Crystal record: ZrCoGe (P63/mmc)

ZrCoGe was modelled from UCoGe (P63/mmc) by replacing U by Zr.

How was it computed?
PBEsol: plane-wave DFT (our DFT code), gave the structure
HSE06: hybrid DFT (our DFT code), at the PBEsol geometry
MACE-MPA-0: machine-learned potential, relaxed for itself

Computing times, on virtual CPUs of a shared AMD EPYC server
Method | k-points | One run
PBEsol (our DFT code) | 10×10×7 | 26 s on 1 CPU
mBEEF (VASP) | 10×10×7 | not given
r2SCAN (VASP) | 10×10×7 | not given
HSE06 (our DFT code) | 8×8×6 | 2.5 min on 6 CPUs
MACE-MPA-0 | n/a | under 1 s on 1 CPU
PBEsol+DMFT (w2dynamics) | 14×14×8 | not given
One run is the wall time to compute the 6-atom cell from scratch, at fixed geometry with those k-points, plus any analysis of its bands, orbitals and charges, which differs between methods. DMFT's k-points and times are for primitive cells, which can have fewer atoms, and one run covers its bands and all the iterations of its loop.

A machine-learned potential finds that this structure, once disturbed, distorts and gains at least 115 meV per atom. PBEsol: This metal's shear constants change too much with the k-mesh or smearing to give. The properties listed below are for a state with no moment on Co. HSE06 tends to make a metal's bands too wide and its moments too large, so a GGA is often nearer to measurement. The density of states is a broadened average over interpolated bands, and can be 20% or more from the value at the Fermi level itself. A review of the runs doubts the density of states from HSE06 (our DFT code), as a missing or small moment may come from starting with too little spin, or none.

Where are the atoms?
data_ZrCoGe
_symmetry_space_group_name_H-M 'P63/mmc'
_symmetry_Int_Tables_number 194
_cell_length_a 4.072
_cell_length_b 4.072
_cell_length_c 6.355
_cell_angle_alpha 90
_cell_angle_beta 90
_cell_angle_gamma 120
loop_
_atom_site_label
_atom_site_fract_x
_atom_site_fract_y
_atom_site_fract_z
Co1 0.3333 0.6667 0.25
Ge1 0.6667 0.3333 0.25
Zr1 0 0 0

What does the calculation predict?
Property | Method and value
Formation energy (eV/atom) | PBEsol gives −0.657, MACE-MPA-0 gives −0.601
Volume per atom (Å³) | PBEsol gives 15.21, MACE-MPA-0 gives 15.85
Bulk modulus (GPa) | PBEsol gives 167, MACE-MPA-0 gives 139
Density of states at E_F (states/eV per atom) | PBEsol gives 0.88, HSE06 gives 0.57

It has no band gap in PBEsol, and the states at the Fermi level are mainly Co d and Zr d. It has none in HSE06 either. OptPBE-vdW in the program VASP has no result, as it relaxes the parent to another structure. Dynamical mean-field theory (PBEsol+DMFT in w2dynamics; U = 7.3 eV and J = 0.88 eV on Co d) describes the paramagnet at 600 K. Such results depend on U and J. The paramagnet is a Fermi liquid. It has a mass enhancement of 1.3 and no large unscreened d moment.

What is known of its stability?
At 0 K, PBEsol finds it unstable, with imaginary vibration at the zone centre (down to 123i cm⁻¹).